Relaxed structures: MgCr4S8

In MgCr4S8, every S atom was replaced by Se or Te. Each began in the structure of MgCr4S8, and the atoms and the lattice relaxed within its symmetry.

MgCr4Se8 (R3m), held on the lattice of MgCr4S8, spin-polarized, relaxed in PBE (VASP):
{"group": "R3m", "cell": {"a": 6.893, "c": 17.353}, "sites": [["Cr", "3a", 0, 0, 0.5017], ["Cr", "9b", 0.0145, 0.5073, 0.9994], ["Mg", "3a", 0, 0, 0.0008], ["Se", "3a", 0, 0, 0.2438], ["Se", "3a", 0, 0, 0.7447], ["Se", "9b", 0.0041, 0.502, 0.2483], ["Se", "9b", 0.1687, 0.3374, 0.0879]]}
